Monoclinic BaTa2Sb2O11 from first principles

BaTa2Sb2O11 was modelled from SrTa2V2O11 (Cm) by replacing V by Sb, then replacing Sr by Ba.

We optimised the atoms and lattice with plane-wave r2SCAN in VASP, keeping the symmetry. We then ran the hybrid HSE06 (VASP) on the result. For comparison we relaxed it with PBEsol (VASP).

Computing times, on virtual CPUs of a shared Intel Xeon server
Method | k-points | One run
r2SCAN (VASP) | 6×6×3 | not given
r2SCAN (GPAW) | 6×6×3 | 59 min on 8 CPUs
PBEsol (VASP) | 6×6×3 | not given
r2SCAN+rVV10 (VASP) | 6×6×3 | not given
MS-B86bl (VASP) | 6×6×3 | not given
ωB97X (VASP) | 3×3×2 | not given
HSE06 (VASP) | 3×3×2 | not given
One run is the wall time to compute the 16-atom cell from scratch, at fixed geometry with those k-points, plus any analysis of its bands, orbitals and charges, which differs between methods.

Spin-orbit coupling is left out of the properties listed below, though the crystal holds Sb.

data_BaTa2Sb2O11
_symmetry_space_group_name_H-M 'Cm'
_symmetry_Int_Tables_number 8
_cell_length_a 9.605
_cell_length_b 5.72
_cell_length_c 10.095
_cell_angle_alpha 90
_cell_angle_beta 107.17
_cell_angle_gamma 90
loop_
_atom_site_label
_atom_site_fract_x
_atom_site_fract_y
_atom_site_fract_z
O1 0.2645 0 0.3235
O2 0.2631 0 0.0222
O3 0.5699 0 0.9842
O4 0.7447 0 0.7723
O5 0.9219 0 0.4607
O6 0.1833 0.255 0.5181
O7 0.4994 0.2703 0.24
O8 0.4612 0.271 0.7169
Sb1 0.382 0 0.204
Sb2 0.5591 0 0.7977
Ba1 0.9827 0 0.9952
Ta1 0.0968 0 0.4007
Ta2 0.8208 0 0.5965

At 0 K, the machine-learned potential SevenNet-0 finds it unstable, with imaginary vibration at the zone centre (down to 50i cm⁻¹).

Property | r2SCAN | HSE06 | PBEsol
Band gap (eV) | 3.09 | 4.23 | 2.36
Formation energy (eV/atom) | −2.365 | n/a | −2.202
Volume per atom (Å³) | 16.56 | n/a | 16.44
Harmonic-mean electron mass (m_e) | 0.572 | n/a | 0.528

In r2SCAN the gap is nearly direct; the valence edge is mainly O p. ωB97X typically makes a semiconductor's gap 4.2 eV too wide. The hybrid ωB97X in the program VASP disagrees on the band gap, giving 9.32 eV.